Relaxed structures from a DFT study of interstitial Mo in Ta3N5 (Cmcm)

They can include metastable forms and reference structures, such as a clean host or a free molecule. Learned potentials proposed many of the starting structures, and made any amorphous part.

A periodic cell (MoN50Ta30, charge +1, atomic moments summing to 0.9 μB), relaxed in r2SCAN:
81
Lattice="0 -10.2616 0 0 0 10.2984 -9.6807 -5.1308 0" pbc="T T T"
Ta -3.948 -11.652 0.522
Ta -7.776 -11.602 0.614
Ta -5.835 -6.453 0.637
Ta -1.953 -6.488 0.604
Ta -0.005 -1.343 0.612
N -5.854 -12.196 0.761
N -7.762 -7.071 0.769
N -0.024 -7.077 0.757
N -3.899 -7.046 0.773
N -1.95 -1.881 0.825
N -7.749 -9.756 1.228
N -3.772 -9.718 1.232
N -0.092 -9.746 1.241
N -5.816 -4.598 1.23
N -1.957 -4.641 1.196
Ta -5.823 -13.312 2.579
N -7.759 -12.696 2.581
Mo -2.556 -10.865 2.591
Ta -7.753 -8.237 2.579
Ta -0.014 -8.2 2.578
Ta -3.885 -8.121 2.579
N -9.672 -7.608 2.582
N -5.834 -7.492 2.584
N -1.951 -7.505 2.578
Ta -1.885 -3.173 2.58
N -3.855 -2.319 2.582
N -7.748 -9.756 3.936
N -0.131 -9.751 3.907
N -3.766 -9.72 3.937
N -5.827 -4.599 3.935
N -1.96 -4.647 3.958
N -1.955 -1.891 4.344
N -5.856 -12.194 4.399
N -7.764 -7.069 4.391
N -3.899 -7.051 4.391
N -0.026 -7.085 4.402
Ta -7.777 -11.603 4.547
Ta -5.838 -6.457 4.525
Ta -0.007 -1.343 4.548
Ta -1.957 -6.489 4.564
Ta -3.954 -11.66 4.654
Ta -7.77 -8.866 5.774
Ta -3.909 -8.861 5.784
Ta -0.034 -8.858 5.778
Ta -1.953 -3.75 5.759
Ta -5.853 -3.749 5.788
N -7.776 -13.402 5.918
N -5.83 -8.26 5.907
N -1.964 -8.251 5.922
N -3.894 -3.13 5.922
N -0.025 -3.128 5.91
N -7.789 -10.718 6.381
N -3.934 -10.695 6.425
N -9.677 -5.584 6.372
N -5.835 -5.587 6.386
N -1.941 -5.573 6.401
N -5.836 -12.936 7.732
Ta -7.759 -12.252 7.73
Ta -3.878 -12.257 7.733
N -7.766 -7.814 7.733
N -3.898 -7.804 7.731
N -0.024 -7.816 7.726
Ta -5.832 -7.121 7.732
Ta -1.952 -7.125 7.73
N -1.953 -2.653 7.726
Ta -0.017 -1.988 7.728
N -3.934 -10.695 9.041
N -7.784 -10.718 9.076
N -5.84 -5.584 9.077
N -1.953 -5.577 9.057
N -0.011 -0.453 9.08
N -7.774 -13.402 9.545
N -1.962 -8.247 9.539
N -3.886 -3.123 9.544
N -5.829 -8.261 9.558
N -0.028 -3.128 9.55
Ta -7.77 -8.864 9.683
Ta -3.907 -8.859 9.678
Ta -0.033 -8.859 9.674
Ta -1.951 -3.757 9.685
Ta -5.851 -3.74 9.673

A periodic cell (MoN50Ta30, charge +1, atomic moments summing to 0.8 μB), relaxed in r2SCAN:
81
Lattice="0 -10.2616 0 0 0 10.2984 -9.6807 -5.1308 0" pbc="T T T"
Ta -7.806 -11.627 0.627
Ta -3.805 -11.645 0.611
Ta -1.934 -6.477 0.616
Ta -0.001 -1.339 0.6
Ta -5.809 -6.48 0.653
N -7.753 -7.06 0.777
N -3.869 -7.06 0.763
N -0.031 -7.125 0.756
N -1.899 -1.987 0.769
N -5.807 -11.787 0.885
Mo -5.81 -9.67 1.144
N -8.042 -9.765 1.235
N -3.585 -9.777 1.225
N -0.013 -9.764 1.224
N -5.803 -4.562 1.164
N -1.942 -4.634 1.225
N -5.813 -7.884 2.437
N -7.741 -12.708 2.555
Ta -7.83 -8.225 2.579
Ta -3.8 -8.234 2.563
Ta -0.009 -8.243 2.568
N -1.896 -7.496 2.587
Ta -5.819 -3.144 2.621
Ta -1.94 -3.11 2.575
N -3.885 -2.44 2.558
N -0.048 -2.374 2.603
N -7.723 -9.783 3.924
N -3.872 -9.784 3.917
N -0.004 -9.766 3.93
N -5.816 -4.667 3.918
N -1.919 -4.637 3.929
N -5.814 -12.263 4.406
N -9.676 -12.22 4.396
N -7.726 -7.08 4.361
N -3.891 -7.084 4.351
N -1.948 -1.961 4.402
Ta -7.757 -11.635 4.537
Ta -3.864 -11.638 4.527
Ta -1.928 -6.483 4.528
Ta -0.009 -1.354 4.523
Ta -5.804 -6.497 4.616
Ta -7.749 -8.899 5.749
Ta -3.865 -8.902 5.741
Ta -0.005 -8.886 5.769
Ta -1.933 -3.753 5.771
Ta -5.812 -3.723 5.773
N -7.743 -13.42 5.913
N -9.669 -8.279 5.908
N -5.803 -8.295 5.917
N -1.943 -8.28 5.915
N -3.873 -3.16 5.906
N -7.74 -10.74 6.367
N -3.889 -10.74 6.362
N -5.799 -5.633 6.386
N -1.941 -5.601 6.375
N -0.017 -0.47 6.376
N -5.805 -12.98 7.704
N -9.663 -12.948 7.722
Ta -7.744 -12.257 7.731
Ta -3.851 -12.26 7.718
N -7.736 -7.829 7.741
N -3.874 -7.828 7.746
Ta -5.799 -7.173 7.72
Ta -1.916 -7.132 7.725
N -1.945 -2.685 7.715
Ta 0 -2.002 7.719
N -7.81 -10.732 9.049
N -3.805 -10.737 9.039
N -5.819 -5.663 9.066
N -9.649 -5.592 9.065
N -1.939 -5.595 9.066
N -1.894 -8.26 9.522
N -0.044 -3.122 9.521
N -7.703 -13.385 9.578
Ta -7.814 -8.886 9.643
Ta -3.812 -8.893 9.634
Ta -5.813 -3.822 9.571
N -3.906 -3.128 9.571
Ta -9.676 -14 9.68
N -5.808 -8.427 9.683
Ta -1.947 -3.748 9.686

A periodic cell (MoN100Ta60, charge +4, atomic moments summing to 1.8 μB), relaxed in r2SCAN:
161
Lattice="5.8084 -5.1308 10.2984 5.8084 -5.1308 -10.2984 13.553 5.1308 0" pbc="T T T"
Ta 15.473 -1.36 -9.661
N 13.546 -1.968 -9.544
N 6.091 -4.64 -9.005
N 9.397 -4.641 -9.006
Mo 7.746 -5.257 -7.721
Ta 13.566 -3.112 -7.724
Ta 9.7 -2.994 -7.724
N 11.626 -2.424 -7.724
N 15.473 -2.418 -7.724
N 6.095 -4.641 -6.442
N 9.394 -4.642 -6.441
N 13.566 -4.643 -6.377
N 15.474 0.495 -6.377
N 7.75 -6.823 -6.197
N 9.68 -1.982 -5.901
N 13.545 -1.968 -5.904
N 17.409 -1.942 -5.933
Ta 11.634 -1.355 -5.758
Ta 15.472 -1.36 -5.787
Ta 9.74 -6.523 -5.744
Ta 19.308 -1.396 -5.744
Ta 7.741 -1.349 -5.748
Ta 13.552 -3.765 -4.537
Ta 17.435 -3.771 -4.532
Ta 5.816 -3.73 -4.491
Ta 9.67 -3.727 -4.486
N 19.411 -3.099 -4.46
Ta 15.486 1.367 -4.541
N 3.871 -3.159 -4.393
N 11.611 -3.166 -4.404
N 15.504 -3.172 -4.41
N 7.738 -3.138 -4.374
N 13.554 1.989 -4.375
N 19.261 -0.465 -3.955
N 9.784 -5.596 -3.949
N 13.568 -5.614 -3.927
N 7.749 -0.467 -3.914
N 11.613 -0.476 -3.924
N 15.481 -0.486 -3.936
N 11.604 -7.853 -2.565
Ta 9.675 -7.118 -2.562
Ta 13.555 -7.134 -2.587
N 5.796 -2.723 -2.584
N 9.677 -2.716 -2.596
N 13.559 -2.699 -2.592
N 17.447 -2.713 -2.6
N 21.301 -2.678 -2.575
Ta 3.866 -1.987 -2.587
Ta 7.746 -2.004 -2.562
Ta 11.638 -2.014 -2.582
Ta 15.501 -2.04 -2.625
Ta 19.357 -1.991 -2.569
N 15.492 2.453 -2.574
Ta 13.549 3.14 -2.58
N 11.639 2.419 -2.549
N 15.503 -0.492 -1.278
N 9.66 -5.606 -1.234
N 13.558 -5.598 -1.235
N 17.422 -5.607 -1.225
N 21.291 -5.616 -1.213
N 3.974 -0.465 -1.2
N 7.76 -0.483 -1.222
N 11.659 -0.476 -1.236
N 19.345 -0.464 -1.243
N 9.679 -8.29 -0.756
N 13.546 -8.269 -0.774
N 7.74 -3.16 -0.761
N 11.621 -3.154 -0.775
N 15.497 -3.117 -0.768
N 19.362 -3.142 -0.774
Ta 11.624 -8.86 -0.657
N 3.841 -3.095 -0.697
Ta 15.498 1.296 -0.713
N 9.695 1.958 -0.739
N 13.602 2.031 -0.689
Ta 5.817 -3.757 -0.612
Ta 9.684 -3.752 -0.61
Ta 17.431 -3.753 -0.622
Ta 21.294 -3.764 -0.609
Ta 13.555 -3.748 -0.627
Ta 7.743 1.366 -0.612
Ta 11.627 1.36 -0.617
Ta 9.651 -6.492 0.608
Ta 13.55 -6.479 0.599
Ta 17.443 -6.485 0.609
Ta 3.932 -1.391 0.596
Ta 7.774 -1.361 0.633
Ta 11.626 -1.375 0.614
Ta 15.493 -1.394 0.616
Ta 19.356 -1.37 0.612
Ta 13.5 3.736 0.595
N 11.606 -7.112 0.752
N 15.489 -7.112 0.751
N 9.698 -1.983 0.752
N 13.562 -1.968 0.755
N 17.427 -1.969 0.755
N 21.289 -1.967 0.756
N 5.836 -1.944 0.779
N 11.601 3.19 0.785
N 1.942 -1.689 1.052
N 15.498 0.514 1.147
N 5.829 -4.646 1.209
N 9.684 -4.649 1.22
N 13.558 -4.638 1.221
N 17.423 -4.637 1.222
N 21.28 -4.635 1.228
N 7.758 0.488 1.228
N 11.6 0.478 1.213
Ta 11.592 -8.126 2.574
N 9.659 -7.553 2.575
N 13.548 -7.476 2.574
Ta 5.827 -3.141 2.575
Ta 9.689 -3.115 2.575
Ta 13.548 -3.108 2.575
Ta 17.426 -3.109 2.575
Ta 21.272 -3.105 2.574
N 3.912 -2.543 2.575
N 7.775 -2.416 2.575
N 11.629 -2.42 2.575
N 15.493 -2.383 2.575
N 19.352 -2.409 2.575
Ta 15.492 1.907 2.574
Ta 11.609 1.982 2.575
N 13.529 2.573 2.575
N 5.83 -4.646 3.941
N 9.685 -4.649 3.929
N 13.559 -4.639 3.928
N 17.424 -4.638 3.927
N 11.601 0.478 3.936
N 15.5 0.513 4.002
N 11.606 -7.113 4.397
N 9.698 -1.984 4.398
N 13.562 -1.968 4.395
N 17.426 -1.969 4.395
N 21.288 -1.967 4.394
N 5.836 -1.944 4.37
Ta 9.651 -6.493 4.541
Ta 7.773 -1.361 4.517
Ta 11.626 -1.375 4.536
Ta 15.492 -1.394 4.535
Ta 19.356 -1.369 4.538
Ta 5.818 -3.757 5.762
Ta 9.684 -3.752 5.759
Ta 17.432 -3.752 5.771
Ta 13.556 -3.749 5.776
N 3.841 -3.095 5.847
N 7.741 -3.161 5.911
N 11.622 -3.154 5.925
N 15.497 -3.117 5.918
Ta 15.498 1.297 5.86
N 9.66 -5.606 6.383
N 11.659 -0.477 6.386
N 15.502 -0.491 6.427
N 19.345 -0.464 6.393
N 9.677 -2.715 7.745
N 13.559 -2.699 7.742
Ta 11.638 -2.014 7.732
Ta 15.501 -2.04 7.775
N 19.264 -0.465 9.105
Ta 9.67 -3.727 9.636
N 11.611 -3.166 9.554

A periodic cell (MoN100Ta60, charge +2), relaxed in r2SCAN:
161
Lattice="5.8084 -5.1308 10.2984 5.8084 -5.1308 -10.2984 13.553 5.1308 0" pbc="T T T"
Ta 15.496 -1.347 -9.683
N 13.56 -1.942 -9.541
N 5.819 -4.624 -9.075
Ta 9.681 -3.068 -7.724
Ta 13.56 -3.078 -7.724
N 11.624 -2.365 -7.724
N 15.493 -2.391 -7.724
N 5.818 -4.624 -6.373
N 9.686 -4.589 -6.364
N 13.55 -4.613 -6.375
N 15.522 0.504 -6.362
N 21.304 -1.952 -5.893
N 9.689 -1.925 -5.903
N 13.56 -1.942 -5.907
N 17.43 -1.945 -5.908
Ta 7.749 -1.341 -5.761
Ta 11.624 -1.348 -5.773
Ta 15.495 -1.347 -5.764
Ta 19.356 -1.345 -5.773
Ta 9.682 -6.431 -5.74
Ta 5.816 -3.736 -4.54
Ta 9.687 -3.71 -4.519
Ta 13.557 -3.728 -4.532
Ta 17.429 -3.737 -4.536
Ta 15.502 1.393 -4.537
N 3.877 -3.135 -4.385
N 7.748 -3.125 -4.375
N 11.626 -3.094 -4.381
N 15.492 -3.127 -4.38
N 19.37 -3.139 -4.396
N 9.688 -5.557 -3.898
N 13.542 -5.584 -3.931
N 19.356 -0.457 -3.923
N 7.772 -0.448 -3.912
N 11.634 -0.447 -3.891
N 15.487 -0.448 -3.913
N 11.618 -7.822 -2.595
Ta 9.687 -7.111 -2.563
Ta 13.569 -7.112 -2.585
N 5.81 -2.691 -2.554
N 9.685 -2.66 -2.558
N 13.568 -2.681 -2.558
N 17.434 -2.651 -2.578
N 21.297 -2.699 -2.587
Ta 3.879 -1.98 -2.586
Ta 7.761 -1.981 -2.564
Ta 15.493 -1.98 -2.577
Ta 19.36 -1.976 -2.584
N 15.489 2.432 -2.562
N 11.626 2.479 -2.571
Ta 13.552 3.155 -2.565
Ta 11.63 -1.999 -2.539
N 17.443 -5.578 -1.258
N 3.88 -0.426 -1.251
N 9.698 -5.587 -1.22
N 13.581 -5.579 -1.238
N 21.295 -5.579 -1.237
N 7.734 -0.453 -1.218
N 11.612 -0.456 -1.218
N 15.416 -0.449 -1.207
N 19.451 -0.45 -1.212
N 9.685 -8.266 -0.764
N 13.556 -8.256 -0.774
N 3.872 -3.116 -0.774
N 9.683 2.003 -0.769
N 13.561 1.992 -0.752
Ta 17.438 -3.788 -0.657
Ta 5.804 -3.715 -0.659
N 7.74 -3.142 -0.745
N 11.625 -3.138 -0.748
N 15.521 -3.097 -0.719
N 19.353 -3.094 -0.725
Ta 15.501 1.415 -0.657
Ta 11.624 -8.867 -0.61
Ta 9.681 -3.736 -0.61
Ta 13.56 -3.737 -0.618
Ta 21.31 -3.738 -0.612
Ta 7.748 1.402 -0.618
Ta 11.62 1.394 -0.614
Ta 9.703 -6.469 0.631
Ta 13.558 -6.472 0.611
Ta 17.433 -6.479 0.624
Ta 15.46 -1.36 0.606
Ta 19.403 -1.358 0.605
Ta 3.874 -1.301 0.591
Ta 7.747 -1.336 0.628
Ta 11.605 -1.338 0.637
Ta 13.549 3.786 0.624
N 5.801 -1.952 0.744
N 15.497 3.178 0.744
N 11.632 -7.086 0.753
N 15.498 -7.056 0.753
N 9.67 -1.94 0.755
N 13.539 -1.926 0.778
N 21.326 -1.931 0.776
N 11.622 3.186 0.758
N 17.433 -1.751 0.932
N 9.686 -4.617 1.227
N 13.526 -4.624 1.214
N 17.439 -4.598 1.178
N 21.331 -4.627 1.213
N 3.877 0.541 1.215
N 7.741 0.518 1.226
N 11.613 0.518 1.227
N 5.566 -4.624 1.275
N 15.736 0.508 1.278
Ta 11.628 -8.216 2.574
N 9.717 -7.52 2.575
N 13.565 -7.517 2.575
Ta 9.668 -3.081 2.574
Ta 13.54 -3.111 2.574
Ta 17.429 -3.102 2.574
Ta 21.318 -3.111 2.574
Ta 5.74 -2.99 2.574
N 15.457 -2.544 2.575
N 19.41 -2.535 2.575
N 7.729 -2.401 2.575
N 11.591 -2.385 2.575
N 3.872 -2.159 2.574
Mo 17.429 -0.106 2.576
Ta 11.624 2.05 2.574
Ta 15.556 2.14 2.575
N 13.565 2.728 2.575
N 5.568 -4.625 3.875
N 9.686 -4.617 3.921
N 13.526 -4.624 3.935
N 11.615 0.518 3.923
N 15.74 0.508 3.873
N 17.439 -4.599 3.97
N 17.433 -1.754 4.22
N 11.631 -7.087 4.396
N 5.801 -1.952 4.405
N 9.67 -1.94 4.393
N 13.539 -1.925 4.371
N 21.325 -1.932 4.374
Ta 9.702 -6.469 4.518
Ta 15.459 -1.361 4.543
Ta 19.403 -1.359 4.544
Ta 7.746 -1.336 4.522
Ta 11.605 -1.338 4.513
Ta 17.438 -3.788 5.804
Ta 5.804 -3.715 5.809
Ta 9.682 -3.736 5.759
Ta 13.56 -3.737 5.767
Ta 15.501 1.414 5.806
N 3.873 -3.116 5.924
N 7.741 -3.141 5.894
N 11.626 -3.137 5.897
N 15.522 -3.097 5.868
N 19.353 -3.095 5.875
N 9.698 -5.586 6.369
N 11.611 -0.456 6.367
N 15.415 -0.45 6.357
N 19.45 -0.45 6.362
N 9.685 -2.661 7.707
N 13.568 -2.682 7.707
Ta 11.63 -1.999 7.689
Ta 15.493 -1.981 7.726
N 19.356 -0.458 9.072
N 11.626 -3.094 9.531
Ta 9.686 -3.71 9.667

A periodic cell (MoN100Ta60), relaxed in r2SCAN:
161
Lattice="5.8084 -5.1308 10.2984 5.8084 -5.1308 -10.2984 13.553 5.1308 0" pbc="T T T"
Ta 15.475 -1.371 -9.684
N 13.537 -1.955 -9.531
N 5.79 -4.648 -9.07
Ta 9.677 -3.139 -7.731
Ta 13.545 -3.112 -7.72
N 11.611 -2.402 -7.726
N 15.471 -2.426 -7.717
N 9.69 -4.669 -6.375
N 5.802 -4.65 -6.365
N 13.558 -4.646 -6.37
N 15.494 0.475 -6.366
N 9.685 -1.994 -5.894
N 13.544 -1.971 -5.902
N 17.408 -1.983 -5.895
N 21.295 -1.956 -5.93
Ta 7.748 -1.385 -5.76
Ta 11.615 -1.376 -5.754
Ta 15.481 -1.377 -5.759
Ta 19.341 -1.371 -5.767
Ta 9.682 -6.502 -5.726
Ta 5.806 -3.768 -4.525
Ta 9.686 -3.758 -4.534
Ta 13.558 -3.773 -4.522
Ta 17.426 -3.769 -4.541
Ta 15.497 1.363 -4.53
N 3.873 -3.176 -4.373
N 7.747 -3.174 -4.375
N 11.622 -3.16 -4.39
N 15.488 -3.171 -4.386
N 19.364 -3.165 -4.397
N 13.556 1.966 -4.382
N 9.68 -5.636 -3.933
N 13.563 -5.62 -3.913
N 7.765 -0.492 -3.922
N 11.62 -0.481 -3.924
N 15.493 -0.489 -3.921
N 19.343 -0.488 -3.919
N 11.624 -7.839 -2.571
Ta 9.689 -7.174 -2.557
Ta 13.567 -7.163 -2.569
N 9.696 -2.71 -2.586
N 13.557 -2.725 -2.568
N 17.428 -2.7 -2.579
N 21.298 -2.73 -2.571
Ta 7.762 -2.022 -2.564
Ta 11.625 -2.023 -2.567
Ta 15.48 -2.017 -2.572
Ta 19.379 -2.016 -2.576
N 11.601 2.427 -2.587
Ta 13.545 3.108 -2.565
N 5.816 -2.702 -2.548
Ta 3.876 -2.026 -2.529
N 15.485 2.428 -2.548
N 15.366 -0.495 -1.254
N 19.495 -0.496 -1.255
N 9.691 -5.63 -1.227
N 13.565 -5.629 -1.219
N 17.421 -5.618 -1.25
N 21.282 -5.616 -1.229
N 3.891 -0.501 -1.231
N 7.748 -0.469 -1.23
N 11.609 -0.49 -1.225
N 9.688 -8.311 -0.766
N 13.569 -8.315 -0.753
N 11.624 -3.175 -0.771
N 7.797 -3.13 -0.758
N 9.662 1.973 -0.764
N 13.499 1.994 -0.76
Ta 17.427 -3.808 -0.714
N 15.503 -3.144 -0.724
N 19.351 -3.142 -0.723
Ta 11.627 -8.9 -0.614
Ta 5.861 -3.786 -0.647
Ta 9.695 -3.774 -0.613
Ta 13.553 -3.774 -0.611
Ta 21.302 -3.766 -0.612
N 3.874 -3.331 -0.648
Ta 15.439 1.346 -0.648
Ta 7.735 1.374 -0.614
Ta 11.596 1.365 -0.612
Ta 9.703 -6.507 0.622
Ta 13.561 -6.511 0.621
Ta 17.417 -6.489 0.643
Ta 3.875 -1.437 0.613
Ta 7.766 -1.361 0.615
Ta 11.607 -1.372 0.617
Ta 15.431 -1.383 0.613
Ta 19.423 -1.383 0.612
Ta 13.527 3.763 0.615
N 11.629 -7.114 0.766
N 15.494 -7.09 0.77
N 9.7 -1.989 0.765
N 13.506 -2.019 0.771
N 21.353 -2.011 0.772
N 5.842 -1.944 0.764
N 17.427 -1.563 0.846
N 11.586 3.153 0.759
N 15.459 3.188 0.762
N 9.694 -4.659 1.232
N 13.549 -4.667 1.232
N 21.296 -4.66 1.231
N 6.09 -4.65 1.25
N 17.425 -4.56 1.166
N 7.753 0.496 1.226
N 11.601 0.48 1.227
N 15.21 0.481 1.248
Mo 17.426 0.615 1.181
N 3.881 0.458 1.251
N 3.874 -2.707 2.507
Ta 11.62 -8.255 2.58
N 9.696 -7.571 2.594
N 13.562 -7.577 2.584
Ta 5.88 -3.093 2.586
Ta 9.695 -3.126 2.584
Ta 13.541 -3.132 2.577
Ta 17.426 -3.139 2.614
Ta 21.311 -3.127 2.577
N 15.489 -2.453 2.554
N 19.366 -2.45 2.555
N 7.807 -2.371 2.588
N 11.613 -2.438 2.596
Ta 11.59 2.016 2.571
Ta 15.418 2.04 2.582
N 13.487 2.752 2.584
N 5.809 -4.657 3.926
N 9.677 -4.667 3.945
N 13.549 -4.666 3.926
N 17.42 -4.645 3.918
N 11.612 0.474 3.924
N 15.498 0.474 3.922
N 11.623 -7.11 4.403
N 5.812 -1.958 4.373
N 9.69 -1.988 4.418
N 13.555 -1.984 4.387
N 17.426 -1.968 4.394
N 21.298 -1.983 4.392
Ta 9.686 -6.521 4.543
Ta 7.763 -1.367 4.535
Ta 11.615 -1.378 4.531
Ta 15.48 -1.375 4.53
Ta 19.369 -1.375 4.536
Ta 5.811 -3.774 5.765
Ta 9.676 -3.791 5.788
Ta 13.557 -3.778 5.766
Ta 17.426 -3.755 5.785
Ta 15.489 1.356 5.761
N 3.873 -3.18 5.916
N 7.745 -3.17 5.911
N 11.617 -3.184 5.913
N 15.487 -3.165 5.904
N 9.679 -5.651 6.403
N 11.621 -0.494 6.376
N 15.469 -0.49 6.372
N 19.369 -0.488 6.374
N 9.682 -2.715 7.722
N 13.545 -2.715 7.72
Ta 11.61 -2.044 7.701
Ta 15.476 -2.023 7.722
N 19.351 -0.48 9.066
N 11.607 -3.121 9.561
Ta 9.684 -3.8 9.726

A periodic cell (MoN100Ta60, charge +6), relaxed in r2SCAN:
161
Lattice="5.8084 -5.1308 10.2984 5.8084 -5.1308 -10.2984 13.553 5.1308 0" pbc="T T T"
Ta 15.46 -1.359 -9.654
N 13.542 -1.972 -9.542
N 6.119 -4.647 -8.982
N 9.368 -4.648 -8.982
Mo 7.746 -5.32 -7.677
Ta 13.562 -3.118 -7.724
Ta 9.699 -2.997 -7.734
N 11.621 -2.428 -7.725
N 15.469 -2.424 -7.723
N 6.152 -4.654 -6.467
N 9.333 -4.655 -6.469
N 13.575 -4.647 -6.377
N 15.462 0.497 -6.378
N 7.75 -6.719 -6.308
N 5.795 -2.007 -5.896
N 9.674 -2.007 -5.895
N 13.537 -1.972 -5.905
N 17.399 -1.923 -5.941
Ta 11.627 -1.359 -5.76
Ta 15.452 -1.359 -5.793
Ta 9.787 -6.549 -5.732
Ta 7.738 -1.355 -5.739
Ta 19.26 -1.424 -5.733
Ta 13.549 -3.769 -4.539
Ta 17.432 -3.786 -4.523
Ta 5.815 -3.715 -4.476
Ta 9.664 -3.71 -4.466
N 19.428 -3.093 -4.49
Ta 15.485 1.365 -4.546
N 3.867 -3.158 -4.387
N 11.608 -3.169 -4.405
N 15.507 -3.18 -4.422
N 7.732 -3.142 -4.359
N 13.553 1.999 -4.371
N 9.804 -5.593 -3.968
N 19.237 -0.461 -3.976
N 13.576 -5.618 -3.931
N 7.747 -0.472 -3.913
N 11.61 -0.479 -3.926
N 15.47 -0.489 -3.941
N 11.596 -7.855 -2.566
Ta 9.674 -7.105 -2.555
Ta 13.556 -7.132 -2.595
N 5.786 -2.727 -2.583
N 9.675 -2.721 -2.6
N 13.562 -2.705 -2.595
N 17.455 -2.718 -2.609
N 21.299 -2.673 -2.579
Ta 3.861 -1.976 -2.59
Ta 7.744 -1.999 -2.552
Ta 11.646 -2.015 -2.586
Ta 15.502 -2.05 -2.642
Ta 19.352 -1.98 -2.567
N 15.49 2.453 -2.571
Ta 13.543 3.147 -2.577
N 11.647 2.412 -2.538
N 15.509 -0.509 -1.29
N 19.334 -0.459 -1.252
N 9.654 -5.607 -1.238
N 13.556 -5.6 -1.237
N 17.422 -5.609 -1.224
N 21.282 -5.619 -1.207
N 3.985 -0.464 -1.181
N 7.766 -0.486 -1.216
N 11.677 -0.478 -1.239
N 9.677 -8.286 -0.762
N 13.541 -8.272 -0.784
N 7.737 -3.163 -0.757
N 11.622 -3.151 -0.777
N 15.501 -3.108 -0.765
N 19.362 -3.131 -0.778
Ta 15.502 1.278 -0.77
Ta 11.626 -8.849 -0.66
N 3.824 -3.086 -0.666
N 9.701 1.952 -0.725
N 13.624 2.039 -0.658
Ta 5.821 -3.758 -0.616
Ta 9.685 -3.751 -0.604
Ta 17.434 -3.758 -0.621
Ta 21.294 -3.767 -0.604
Ta 13.556 -3.748 -0.628
Ta 7.742 1.363 -0.61
Ta 11.629 1.35 -0.622
Ta 9.645 -6.499 0.611
Ta 13.548 -6.478 0.589
Ta 17.442 -6.487 0.611
Ta 3.968 -1.403 0.593
Ta 7.79 -1.361 0.641
Ta 11.635 -1.383 0.615
Ta 15.496 -1.413 0.608
Ta 19.353 -1.377 0.614
Ta 13.464 3.723 0.592
N 11.603 -7.123 0.746
N 15.485 -7.122 0.745
N 9.707 -1.99 0.752
N 13.568 -1.975 0.756
N 17.426 -1.967 0.756
N 21.284 -1.969 0.756
N 5.841 -1.926 0.789
N 11.598 3.207 0.796
N 15.498 0.536 1.117
N 9.687 -4.655 1.216
N 5.836 -4.643 1.2
N 13.558 -4.646 1.219
N 17.426 -4.638 1.22
N 21.273 -4.633 1.228
N 1.942 -1.57 1.195
N 7.764 0.484 1.23
N 11.599 0.477 1.208
Ta 11.591 -8.13 2.565
N 9.658 -7.555 2.574
N 13.545 -7.524 2.572
Ta 5.84 -3.167 2.575
Ta 9.696 -3.127 2.576
Ta 13.552 -3.119 2.576
Ta 17.425 -3.113 2.576
Ta 21.271 -3.104 2.574
N 3.914 -2.57 2.582
N 7.783 -2.426 2.576
N 11.635 -2.423 2.575
N 15.495 -2.373 2.575
N 19.35 -2.399 2.575
Ta 15.492 1.825 2.571
Ta 11.6 1.954 2.574
N 13.529 2.546 2.583
N 9.693 -4.657 3.934
N 13.561 -4.649 3.931
N 17.42 -4.64 3.929
N 11.597 0.476 3.944
N 5.839 -4.643 3.954
N 15.5 0.537 4.034
N 9.709 -1.992 4.399
N 13.569 -1.976 4.394
N 17.426 -1.967 4.395
N 21.285 -1.97 4.393
N 5.847 -1.924 4.364
Ta 9.649 -6.502 4.538
Ta 7.795 -1.361 4.511
Ta 11.636 -1.384 4.536
Ta 15.496 -1.41 4.542
Ta 19.354 -1.376 4.537
Ta 5.827 -3.763 5.774
Ta 9.689 -3.754 5.758
Ta 13.558 -3.751 5.777
Ta 17.433 -3.759 5.769
N 3.828 -3.087 5.817
N 7.741 -3.165 5.908
N 11.625 -3.153 5.927
N 15.502 -3.107 5.916
Ta 15.501 1.279 5.917
N 9.657 -5.61 6.388
N 11.674 -0.481 6.391
N 15.507 -0.507 6.441
N 19.336 -0.462 6.405
N 9.677 -2.72 7.749
N 13.563 -2.708 7.747
Ta 11.643 -2.019 7.738
Ta 15.502 -2.05 7.793
N 19.246 -0.462 9.126
Ta 9.664 -3.716 9.63
N 11.608 -3.17 9.557
